Relaxed structures: BaTiO3

Superlattices of BaTiO3 and SrTiO3 were built with (001) interfaces. Each has n planes of Ba and then n of Sr, and n was varied. Each stands free: its atoms and lattice relaxed, so the two kinds of layer share one in-plane lattice. The two pure crystals are given unstrained, in the same structure.

BaSrTi2O6 (P4/mmm), 1 + 1 superlattice, unstable to distortion according to a learned potential, relaxed in r2SCAN (VASP):
{"group": "P4/mmm", "cell": {"a": 3.956, "c": 7.909}, "sites": [["Ba", "1b", 0, 0, 0.5], ["O", "1c", 0.5, 0.5, 0], ["O", "1d", 0.5, 0.5, 0.5], ["O", "4i", 0, 0.5, 0.2421], ["Sr", "1a", 0, 0, 0], ["Ti", "2h", 0.5, 0.5, 0.2453]]}

BaSrTi2O6 (P4/mmm), 1 + 1 superlattice, unstable to distortion according to a learned potential, relaxed in PBE (CP2K):
{"group": "P4/mmm", "cell": {"a": 3.995, "c": 7.987}, "sites": [["Ba", "1b", 0, 0, 0.5], ["O", "1c", 0.5, 0.5, 0], ["O", "1d", 0.5, 0.5, 0.5], ["O", "4i", 0, 0.5, 0.2413], ["Sr", "1a", 0, 0, 0], ["Ti", "2h", 0.5, 0.5, 0.2446]]}

BaSrTi2O6 (P4/mmm), 2 + 2 superlattice, relaxed in r2SCAN (VASP):
{"group": "P4/mmm", "cell": {"a": 3.956, "c": 15.826}, "sites": [["Ba", "2g", 0, 0, 0.3725], ["O", "2e", 0, 0.5, 0.5], ["O", "2f", 0, 0.5, 0], ["O", "2h", 0.5, 0.5, 0.1229], ["O", "2h", 0.5, 0.5, 0.3729], ["O", "4i", 0, 0.5, 0.2436], ["Sr", "2g", 0, 0, 0.1227], ["Ti", "1c", 0.5, 0.5, 0], ["Ti", "1d", 0.5, 0.5, 0.5], ["Ti", "2h", 0.5, 0.5, 0.2453]]}

BaSrTi2O6 (P4/mmm), 2 + 2 superlattice, relaxed in PBE (CP2K):
{"group": "P4/mmm", "cell": {"a": 3.995, "c": 15.982}, "sites": [["Ba", "2g", 0, 0, 0.3724], ["O", "2e", 0, 0.5, 0.5], ["O", "2f", 0, 0.5, 0], ["O", "2h", 0.5, 0.5, 0.1227], ["O", "2h", 0.5, 0.5, 0.3727], ["O", "4i", 0, 0.5, 0.2431], ["Sr", "2g", 0, 0, 0.1226], ["Ti", "1c", 0.5, 0.5, 0], ["Ti", "1d", 0.5, 0.5, 0.5], ["Ti", "2h", 0.5, 0.5, 0.2448]]}
